Relaxed structures: Nb2Rh

Films of Nb2Rh with (100) faces were cut to different thicknesses. Each has the bulk's composition, and bare surfaces. The in-plane lattice was held at the bulk's, and all atoms relaxed.

Nb2Rh (I4/mcm), relaxed in r2SCAN+SOC:
{"group": "I4/mcm", "cell": {"a": 6.259, "c": 5.235}, "sites": [["Nb", "8h", 0.155, 0.345, 0.5], ["Rh", "4a", 0, 0, 0.25]]}

The (100) surface of Nb2Rh (I4/mcm), 6.2 Å film, relaxed in r2SCAN:
12
Lattice="6.2578 0 0 0 5.2351 0 0 0 18.0313" pbc="T T F"
Nb 5.31 0 6.834
Nb 0.948 2.618 6.834
Rh 3.129 1.309 7.302
Rh 3.129 3.926 7.302
Nb 1.01 0 8.515
Nb 5.248 2.618 8.515
Nb 4.138 0 9.517
Nb 2.119 2.618 9.517
Rh 0 1.309 10.73
Rh 0 3.926 10.73
Nb 2.181 0 11.197
Nb 4.077 2.618 11.197

The (100) surface of Nb2Rh (I4/mcm), 6.2 Å film, relaxed in PBEsol:
12
Lattice="6.2188 0 0 0 5.189 0 0 0 18.0313" pbc="T T F"
Nb 5.298 0 6.859
Nb 0.921 2.595 6.859
Rh 3.109 1.297 7.298
Rh 3.109 3.892 7.298
Nb 1.023 0 8.532
Nb 5.196 2.595 8.532
Nb 4.132 0 9.5
Nb 2.087 2.595 9.5
Rh 0 1.297 10.733
Rh 0 3.892 10.733
Nb 2.188 0 11.172
Nb 4.03 2.595 11.172

The (100) surface of Nb2Rh (I4/mcm), 6.2 Å film, relaxed in r2SCAN+SOC:
12
Lattice="6.2588 0 0 0 5.2347 0 0 0 18.0313" pbc="T T F"
Nb 5.311 0 6.833
Nb 0.948 2.617 6.833
Rh 3.129 1.309 7.302
Rh 3.129 3.926 7.302
Nb 1.009 0 8.515
Nb 5.25 2.617 8.515
Nb 4.138 0 9.517
Nb 2.12 2.617 9.517
Rh 0 1.309 10.729
Rh 0 3.926 10.729
Nb 2.181 0 11.198
Nb 4.078 2.617 11.198

The (100) surface of Nb2Rh (I4/mcm), 9.3 Å film, relaxed in r2SCAN:
18
Lattice="6.2578 0 0 0 5.2351 0 0 0 21.1406" pbc="T T F"
Nb 5.326 0 6.806
Nb 0.932 2.618 6.806
Rh 3.129 1.309 7.346
Rh 3.129 3.926 7.346
Nb 1.025 0 8.465
Nb 5.233 2.618 8.465
Nb 4.075 0 9.557
Nb 2.183 2.618 9.557
Rh 0 1.309 10.57
Rh 0 3.926 10.57
Nb 2.183 0 11.584
Nb 4.075 2.618 11.584
Nb 5.233 0 12.676
Nb 1.025 2.618 12.676
Rh 3.129 1.309 13.795
Rh 3.129 3.926 13.795
Nb 0.932 0 14.335
Nb 5.326 2.618 14.335

The (100) surface of Nb2Rh (I4/mcm), 9.3 Å film, relaxed in PBEsol:
18
Lattice="6.2188 0 0 0 5.189 0 0 0 21.1406" pbc="T T F"
Nb 5.309 0 6.85
Nb 0.909 2.595 6.85
Rh 3.109 1.297 7.347
Rh 3.109 3.892 7.347
Nb 1.041 0 8.489
Nb 5.178 2.595 8.489
Nb 4.046 0 9.561
Nb 2.172 2.595 9.561
Rh 0 1.297 10.57
Rh 0 3.892 10.57
Nb 2.172 0 11.58
Nb 4.046 2.595 11.58
Nb 5.178 0 12.652
Nb 1.041 2.595 12.652
Rh 3.109 1.297 13.794
Rh 3.109 3.892 13.794
Nb 0.909 0 14.29
Nb 5.309 2.595 14.29

The (100) surface of Nb2Rh (I4/mcm), 9.3 Å film, relaxed in r2SCAN+SOC:
18
Lattice="6.2588 0 0 0 5.2347 0 0 0 21.1406" pbc="T T F"
Nb 5.326 0 6.804
Nb 0.933 2.617 6.804
Rh 3.129 1.309 7.345
Rh 3.129 3.926 7.345
Nb 1.025 0 8.465
Nb 5.233 2.617 8.465
Nb 4.076 0 9.556
Nb 2.183 2.617 9.556
Rh 0 1.309 10.57
Rh 0 3.926 10.57
Nb 2.183 0 11.585
Nb 4.076 2.617 11.585
Nb 5.233 0 12.676
Nb 1.025 2.617 12.676
Rh 3.129 1.309 13.796
Rh 3.129 3.926 13.796
Nb 0.933 0 14.337
Nb 5.326 2.617 14.337

The (100) surface of Nb2Rh (I4/mcm), 12.4 Å film, relaxed in r2SCAN:
24
Lattice="6.2578 0 0 0 5.2351 0 0 0 24.25" pbc="T T F"
Nb 5.331 0 6.81
Nb 0.927 2.618 6.81
Rh 3.129 1.309 7.334
Rh 3.129 3.926 7.334
Nb 1.018 0 8.463
Nb 5.239 2.618 8.463
Nb 4.052 0 9.55
Nb 2.205 2.618 9.55
Rh 0 1.309 10.595
Rh 0 3.926 10.595
Nb 2.134 0 11.537
Nb 4.123 2.618 11.537
Nb 5.263 0 12.713
Nb 0.994 2.618 12.713
Rh 3.129 1.309 13.655
Rh 3.129 3.926 13.655
Nb 0.923 0 14.7
Nb 5.334 2.618 14.7
Nb 4.147 0 15.787
Nb 2.11 2.618 15.787
Rh 0 1.309 16.916
Rh 0 3.926 16.916
Nb 2.202 0 17.44
Nb 4.056 2.618 17.44

The (100) surface of Nb2Rh (I4/mcm), 12.4 Å film, relaxed in PBEsol:
24
Lattice="6.2188 0 0 0 5.189 0 0 0 24.25" pbc="T T F"
Nb 5.312 0 6.867
Nb 0.907 2.595 6.867
Rh 3.109 1.297 7.345
Rh 3.109 3.892 7.345
Nb 1.034 0 8.494
Nb 5.185 2.595 8.494
Nb 4.027 0 9.563
Nb 2.192 2.595 9.563
Rh 0 1.297 10.603
Rh 0 3.892 10.603
Nb 2.126 0 11.539
Nb 4.093 2.595 11.539
Nb 5.235 0 12.711
Nb 0.983 2.595 12.711
Rh 3.109 1.297 13.647
Rh 3.109 3.892 13.647
Nb 0.917 0 14.687
Nb 5.301 2.595 14.687
Nb 4.144 0 15.756
Nb 2.075 2.595 15.756
Rh 0 1.297 16.905
Rh 0 3.892 16.905
Nb 2.202 0 17.383
Nb 4.016 2.595 17.383

The (100) surface of Nb2Rh (I4/mcm), 12.4 Å film, relaxed in r2SCAN+SOC:
24
Lattice="6.2588 0 0 0 5.2347 0 0 0 24.25" pbc="T T F"
Nb 5.331 0 6.804
Nb 0.928 2.617 6.804
Rh 3.129 1.309 7.335
Rh 3.129 3.926 7.335
Nb 1.017 0 8.462
Nb 5.242 2.617 8.462
Nb 4.054 0 9.548
Nb 2.204 2.617 9.548
Rh 0 1.309 10.594
Rh 0 3.926 10.594
Nb 2.135 0 11.537
Nb 4.124 2.617 11.537
Nb 5.264 0 12.713
Nb 0.994 2.617 12.713
Rh 3.129 1.309 13.656
Rh 3.129 3.926 13.656
Nb 0.925 0 14.702
Nb 5.334 2.617 14.702
Nb 4.147 0 15.788
Nb 2.112 2.617 15.788
Rh 0 1.309 16.915
Rh 0 3.926 16.915
Nb 2.201 0 17.446
Nb 4.058 2.617 17.446
